Relaxed structures: Cs2ScAgF6

In Cs2ScAgF6, every F atom was replaced by H, Cl or Br. Each began in the structure of Cs2ScAgF6, and the atoms and the lattice relaxed within its symmetry.

Cs2ScAgF6 (Fm-3m), relaxed in HSE06 (VASP):
{"group": "Fm-3m", "cell": {"a": 9.071}, "sites": [["Ag", "4a", 0, 0, 0], ["Cs", "8c", 0.25, 0.25, 0.25], ["F", "24e", 0, 0, 0.2761], ["Sc", "4b", 0, 0, 0.5]]}

Cs2ScAgH6 (Fm-3m), unstable to distortion according to a learned potential, relaxed in PBEsol (GPAW):
{"group": "Fm-3m", "cell": {"a": 8.517}, "sites": [["Ag", "4a", 0, 0, 0], ["Cs", "8c", 0.25, 0.25, 0.25], ["H", "24e", 0, 0, 0.256], ["Sc", "4b", 0, 0, 0.5]]}

Cs2ScAgH6 (Fm-3m), unstable to distortion according to a learned potential, relaxed in r2SCAN (VASP):
{"group": "Fm-3m", "cell": {"a": 8.704}, "sites": [["Ag", "4a", 0, 0, 0], ["Cs", "8c", 0.25, 0.25, 0.25], ["H", "24e", 0, 0, 0.2625], ["Sc", "4b", 0, 0, 0.5]]}

Cs2ScAgCl6 (Fm-3m), relaxed in HSE06 (VASP):
{"group": "Fm-3m", "cell": {"a": 10.555}, "sites": [["Ag", "4a", 0, 0, 0], ["Cl", "24e", 0, 0, 0.2633], ["Cs", "8c", 0.25, 0.25, 0.25], ["Sc", "4b", 0, 0, 0.5]]}

Cs2ScAgBr6 (Fm-3m), relaxed in HSE06 (VASP):
{"group": "Fm-3m", "cell": {"a": 11.092}, "sites": [["Ag", "4a", 0, 0, 0], ["Br", "24e", 0, 0, 0.2605], ["Cs", "8c", 0.25, 0.25, 0.25], ["Sc", "4b", 0, 0, 0.5]]}

Cs2ScAgBr6 (Fm-3m), relaxed in PBEsol (GPAW):
{"group": "Fm-3m", "cell": {"a": 10.858}, "sites": [["Ag", "4a", 0, 0, 0], ["Br", "24e", 0, 0, 0.2575], ["Cs", "8c", 0.25, 0.25, 0.25], ["Sc", "4b", 0, 0, 0.5]]}

Cs2ScAgBr6 (Fm-3m), relaxed in r2SCAN (VASP):
{"group": "Fm-3m", "cell": {"a": 11.02}, "sites": [["Ag", "4a", 0, 0, 0], ["Br", "24e", 0, 0, 0.2587], ["Cs", "8c", 0.25, 0.25, 0.25], ["Sc", "4b", 0, 0, 0.5]]}
